Monoclinic Sc2NbVO7 from first principles

Sc2NbVO7 was built from Sc2V2O7 (C2/m) by replacing 50% of the V by Nb in an ordered pattern.

The geometry is from r2SCAN (our DFT code, 500 eV cutoff) under symmetry constraints. Values from the hybrid HSE06 (our DFT code) and PBEsol (our DFT code) follow a separate relaxation.

Computing times, on virtual CPUs of a shared AMD EPYC server
Method | k-points | One run
r2SCAN (our DFT code) | 6×6×6 | 3.1 min on 1 CPU
PBEsol (our DFT code) | 6×6×6 | 1.7 min on 1 CPU
LAK (VASP) | 6×6×6 | not given
HSE06 (our DFT code) | 6×6×6 | 92 s on 8 CPUs
HISS (our DFT code) | 6×6×6 | 1.7 min on 8 CPUs
PBEsol+DMFT (w2dynamics) | 6×6×6 | not given
One run is the wall time to compute the 11-atom cell from scratch, at fixed geometry with those k-points, plus any analysis of its bands, orbitals and charges, which differs between methods. DMFT's k-points and times are for primitive cells, which can have fewer atoms, and one run covers its bands and all the iterations of its loop.

Bulk Sc2NbVO7 was computed with parallel spins. At its relaxed geometry under PBEsol, the lower of two antiparallel starts ends within 15 meV per magnetic atom, so the true order is left open.

The crystal is monoclinic (Cm). Its primitive cell in fractional coordinates:
a, b, c = 5.489, 5.489, 5.274 Å; α, β, γ = 95.81°, 95.81°, 108.7°
O 0.9989 0.9989 0.498
O 0.4311 0.4311 0.7385
O 0.566 0.566 0.2626
O 0.0542 0.407 0.2022
O 0.9483 0.5945 0.8009
O 0.5945 0.9483 0.8009
O 0.407 0.0542 0.2022
Sc 0.6941 0.3179 0.9937
Sc 0.3179 0.6941 0.9937
Nb 0.2534 0.2534 0.3999
V 0.7345 0.7345 0.6073

At 0 K, r2SCAN finds no imaginary vibration at the zone centre.

Property | Method and value
Band gap (eV) | r2SCAN gives 1.18, HSE06 gives 3.03, PBEsol gives 0.41
Formation energy (eV/atom) | r2SCAN gives −3.247, HSE06 gives −3.202, PBEsol gives −2.995
Spin moment per atom (μB) | r2SCAN gives 0.18, HSE06 gives 0.18, PBEsol gives 0.18
Volume per atom (Å³) | r2SCAN gives 13.48, HSE06 gives 13.50, PBEsol gives 13.24
Bulk modulus (GPa) | HSE06 gives 136, PBEsol gives 128

In r2SCAN the valence edge is mainly V d; the conduction edge is mainly V d, Sc d and Nb d. The hybrid HISS in our DFT code disagrees on the band gap, giving 4.29 eV. Dynamical mean-field theory (PBEsol+DMFT in w2dynamics; U = 3.1 eV and J = 0.48 eV on Nb d; U = 5.8 eV and J = 0.64 eV on V d; a static U of 8 eV on O p) describes the paramagnet at 600 K. Such results depend on U and J, and a gap is typically 0.6 eV off. The paramagnet is an insulator, whose states are 84% Nb and V d just below the gap and 74% just above. It has a gap of about 1.6 eV and unscreened d moments of up to 1.9 μB.